Relaxed structures: BaMgLaRuO6

In BaMgLaRuO6, one Ba atom in 4 was replaced by Rb, Sr or Cs. All runs used one cell of 40 atoms, in which the atoms and the lattice relaxed.

BaMgLaRuO6 (I-4), spin-polarized, not the ground state, relaxed in r2SCAN:
{"group": "I-4", "cell": {"a": 5.605, "c": 8.062}, "sites": [["Ba", "2a", 0, 0, 0], ["La", "2b", 0, 0, 0.5], ["Mg", "2c", 0, 0.5, 0.25], ["O", "4f", 0, 0.5, 0.5074], ["O", "8g", 0.2007, 0.215, 0.7346], ["Ru", "2d", 0, 0.5, 0.75]]}

BaMgLaRuO6 (I-4), spin-polarized, not the ground state, relaxed in PBEsol:
{"group": "I-4", "cell": {"a": 5.567, "c": 8.031}, "sites": [["Ba", "2a", 0, 0, 0], ["La", "2b", 0, 0, 0.5], ["Mg", "2c", 0, 0.5, 0.25], ["O", "4f", 0, 0.5, 0.5072], ["O", "8g", 0.1975, 0.2115, 0.734], ["Ru", "2d", 0, 0.5, 0.75]]}

BaMgLaRuO6 (I-4), spin-polarized, not the ground state, relaxed in r2SCAN+rVV10:
{"group": "I-4", "cell": {"a": 5.584, "c": 8.036}, "sites": [["Ba", "2a", 0, 0, 0], ["La", "2b", 0, 0, 0.5], ["Mg", "2c", 0, 0.5, 0.25], ["O", "4f", 0, 0.5, 0.507], ["O", "8g", 0.202, 0.2154, 0.735], ["Ru", "2d", 0, 0.5, 0.75]]}

Rb substituting for Ba in BaMgLaRuO6 (I-4), 1 in 4, spin-polarized, not the ground state, relaxed in r2SCAN:
{"group": "I-4", "cell": {"a": 7.922, "c": 16.073}, "sites": [["Ba", "2b", 0, 0, 0.5], ["Ba", "2c", 0, 0.5, 0.25], ["Ba", "2d", 0, 0.5, 0.75], ["La", "4e", 0, 0, 0.2504], ["La", "4f", 0, 0.5, 0.5002], ["Mg", "8g", 0.2479, 0.2481, 0.1242], ["O", "8g", 0.0065, 0.7096, 0.6176], ["O", "8g", 0.0067, 0.2091, 0.3674], ["O", "8g", 0.0083, 0.7066, 0.1181], ["O", "8g", 0.0094, 0.2132, 0.8648], ["O", "8g", 0.2465, 0.2469, 0.4955], ["O", "8g", 0.247, 0.2489, 0.2538], ["Rb", "2a", 0, 0, 0], ["Ru", "8g", 0.2495, 0.7504, 0.1246]]}

Rb substituting for Ba in BaMgLaRuO6 (I-4), 1 in 4, spin-polarized, not the ground state, relaxed in PBEsol:
{"group": "I-4", "cell": {"a": 7.87, "c": 16.019}, "sites": [["Ba", "2b", 0, 0, 0.5], ["Ba", "2c", 0, 0.5, 0.25], ["Ba", "2d", 0, 0.5, 0.75], ["La", "4e", 0, 0, 0.2505], ["La", "4f", 0, 0.5, 0.5002], ["Mg", "8g", 0.2478, 0.248, 0.1242], ["O", "8g", 0.0063, 0.7064, 0.6174], ["O", "8g", 0.0064, 0.2057, 0.3671], ["O", "8g", 0.0083, 0.703, 0.1177], ["O", "8g", 0.0094, 0.2101, 0.8642], ["O", "8g", 0.2463, 0.2465, 0.4956], ["O", "8g", 0.2466, 0.249, 0.2536], ["Rb", "2a", 0, 0, 0], ["Ru", "8g", 0.2498, 0.7501, 0.1247]]}

Rb substituting for Ba in BaMgLaRuO6 (I-4), 1 in 4, spin-polarized, not the ground state, relaxed in r2SCAN+rVV10:
{"group": "I-4", "cell": {"a": 7.894, "c": 16.017}, "sites": [["Ba", "2b", 0, 0, 0.5], ["Ba", "2c", 0, 0.5, 0.25], ["Ba", "2d", 0, 0.5, 0.75], ["La", "4e", 0, 0, 0.2503], ["La", "4f", 0, 0.5, 0.5002], ["Mg", "8g", 0.2479, 0.2481, 0.1242], ["O", "8g", 0.0061, 0.7106, 0.6178], ["O", "8g", 0.0063, 0.21, 0.3676], ["O", "8g", 0.0078, 0.7075, 0.1183], ["O", "8g", 0.0088, 0.214, 0.8651], ["O", "8g", 0.2466, 0.247, 0.4958], ["O", "8g", 0.2472, 0.249, 0.2536], ["Rb", "2a", 0, 0, 0], ["Ru", "8g", 0.2494, 0.7505, 0.1246]]}

Sr substituting for Ba in BaMgLaRuO6 (I-4), 1 in 4, spin-polarized, not the ground state, relaxed in r2SCAN:
{"group": "I-4", "cell": {"a": 7.9, "c": 16.076}, "sites": [["Ba", "2b", 0, 0, 0.5], ["Ba", "2c", 0, 0.5, 0.25], ["Ba", "2d", 0, 0.5, 0.75], ["La", "4e", 0, 0, 0.2492], ["La", "4f", 0, 0.5, 0.0006], ["Mg", "8g", 0.2492, 0.7499, 0.8754], ["O", "8g", 0.0059, 0.7083, 0.1181], ["O", "8g", 0.0061, 0.2017, 0.8705], ["O", "8g", 0.0078, 0.2086, 0.368], ["O", "8g", 0.0079, 0.7064, 0.6164], ["O", "8g", 0.2448, 0.7535, 0.0032], ["O", "8g", 0.2467, 0.25, 0.7538], ["Ru", "8g", 0.2481, 0.7515, 0.1243], ["Sr", "2a", 0, 0, 0]]}

Sr substituting for Ba in BaMgLaRuO6 (I-4), 1 in 4, spin-polarized, not the ground state, relaxed in PBEsol:
{"group": "I-4", "cell": {"a": 7.849, "c": 16.015}, "sites": [["Ba", "2b", 0, 0, 0.5], ["Ba", "2c", 0, 0.5, 0.25], ["Ba", "2d", 0, 0.5, 0.75], ["La", "4e", 0, 0, 0.2492], ["La", "4f", 0, 0.5, 0.0006], ["Mg", "8g", 0.2493, 0.7497, 0.8753], ["O", "8g", 0.0058, 0.7046, 0.1179], ["O", "8g", 0.006, 0.1985, 0.8703], ["O", "8g", 0.0076, 0.205, 0.3674], ["O", "8g", 0.0078, 0.7032, 0.6162], ["O", "8g", 0.245, 0.7531, 0.0032], ["O", "8g", 0.2465, 0.2501, 0.7537], ["Ru", "8g", 0.2481, 0.7514, 0.1244], ["Sr", "2a", 0, 0, 0]]}

Sr substituting for Ba in BaMgLaRuO6 (I-4), 1 in 4, spin-polarized, not the ground state, relaxed in r2SCAN+rVV10:
{"group": "I-4", "cell": {"a": 7.872, "c": 16.025}, "sites": [["Ba", "2b", 0, 0, 0.5], ["Ba", "2c", 0, 0.5, 0.25], ["Ba", "2d", 0, 0.5, 0.75], ["La", "4e", 0, 0, 0.2492], ["La", "4f", 0, 0.5, 0.0006], ["Mg", "8g", 0.2492, 0.7499, 0.8753], ["O", "8g", 0.0055, 0.7091, 0.1182], ["O", "8g", 0.0056, 0.2024, 0.8706], ["O", "8g", 0.0073, 0.2093, 0.3681], ["O", "8g", 0.0074, 0.7071, 0.6166], ["O", "8g", 0.2449, 0.7536, 0.0031], ["O", "8g", 0.2468, 0.2501, 0.7536], ["Ru", "8g", 0.2481, 0.7515, 0.1243], ["Sr", "2a", 0, 0, 0]]}

Cs substituting for Ba in BaMgLaRuO6 (I-4), 1 in 4, spin-polarized, not the ground state, relaxed in r2SCAN:
{"group": "I-4", "cell": {"a": 7.949, "c": 16.134}, "sites": [["Ba", "2b", 0, 0, 0.5], ["Ba", "2c", 0, 0.5, 0.25], ["Ba", "2d", 0, 0.5, 0.75], ["Cs", "2a", 0, 0, 0], ["La", "4e", 0, 0, 0.2512], ["La", "4f", 0, 0.5, 0.5004], ["Mg", "8g", 0.2475, 0.2483, 0.1245], ["O", "8g", 0.0055, 0.7104, 0.6182], ["O", "8g", 0.0056, 0.2073, 0.3669], ["O", "8g", 0.01, 0.7043, 0.118], ["O", "8g", 0.0117, 0.217, 0.8624], ["O", "8g", 0.2432, 0.2473, 0.2535], ["O", "8g", 0.2433, 0.756, 0.5052], ["Ru", "8g", 0.2483, 0.7516, 0.6254]]}

Cs substituting for Ba in BaMgLaRuO6 (I-4), 1 in 4, spin-polarized, not the ground state, relaxed in PBEsol:
{"group": "I-4", "cell": {"a": 7.895, "c": 16.068}, "sites": [["Ba", "2b", 0, 0, 0.5], ["Ba", "2c", 0, 0.5, 0.25], ["Ba", "2d", 0, 0.5, 0.75], ["Cs", "2a", 0, 0, 0], ["La", "4e", 0, 0, 0.2512], ["La", "4f", 0, 0.5, 0.5004], ["Mg", "8g", 0.2471, 0.248, 0.1244], ["O", "8g", 0.0052, 0.2043, 0.3668], ["O", "8g", 0.0053, 0.7071, 0.6179], ["O", "8g", 0.01, 0.7012, 0.1176], ["O", "8g", 0.0115, 0.2139, 0.8618], ["O", "8g", 0.2425, 0.2474, 0.2534], ["O", "8g", 0.243, 0.7559, 0.5051], ["Ru", "8g", 0.248, 0.7519, 0.6255]]}

Cs substituting for Ba in BaMgLaRuO6 (I-4), 1 in 4, spin-polarized, not the ground state, relaxed in r2SCAN+rVV10:
{"group": "I-4", "cell": {"a": 7.92, "c": 16.077}, "sites": [["Ba", "2b", 0, 0, 0.5], ["Ba", "2c", 0, 0.5, 0.25], ["Ba", "2d", 0, 0.5, 0.75], ["Cs", "2a", 0, 0, 0], ["La", "4e", 0, 0, 0.251], ["La", "4f", 0, 0.5, 0.5005], ["Mg", "8g", 0.2475, 0.2483, 0.1245], ["O", "8g", 0.0051, 0.7114, 0.6183], ["O", "8g", 0.0052, 0.2082, 0.367], ["O", "8g", 0.0094, 0.7052, 0.1182], ["O", "8g", 0.011, 0.2179, 0.8627], ["O", "8g", 0.2435, 0.756, 0.505], ["O", "8g", 0.2435, 0.2476, 0.2533], ["Ru", "8g", 0.2484, 0.7516, 0.6254]]}
